Relaxed structures: Ba2CuO2F2

In Ba2CuO2F2, a fraction x of the Cu atoms was replaced by Fe. Every composition used one cell of 14 atoms with 2 of these sites, and the atoms and the lattice relaxed.

Ba4FeCuO4F4 (Cmmm), spin-polarized, relaxed in PBEsol (VASP):
{"group": "Cmmm", "cell": {"a": 5.514, "b": 14.633, "c": 5.499}, "sites": [["Ba", "4i", 0, 0.3717, 0], ["Ba", "4j", 0, 0.1293, 0.5], ["Cu", "2c", 0, 0.5, 0.5], ["F", "4i", 0, 0.1934, 0], ["F", "4j", 0, 0.3159, 0.5], ["Fe", "2a", 0, 0, 0], ["O", "8o", 0.2386, 0, 0.2404]]}

Ba2FeO2F2 (I4/mmm), spin-polarized, relaxed in r2SCAN (VASP):
{"group": "I4/mmm", "cell": {"a": 4.017, "c": 14.162}, "sites": [["Ba", "4e", 0, 0, 0.3719], ["F", "4e", 0, 0, 0.1796], ["Fe", "2a", 0, 0, 0], ["O", "4c", 0, 0.5, 0]]}

Ba2FeO2F2 (I4/mmm), spin-polarized, relaxed in PBEsol (VASP):
{"group": "I4/mmm", "cell": {"a": 3.944, "c": 14.142}, "sites": [["Ba", "4e", 0, 0, 0.3719], ["F", "4e", 0, 0, 0.1808], ["Fe", "2a", 0, 0, 0], ["O", "4c", 0, 0.5, 0]]}
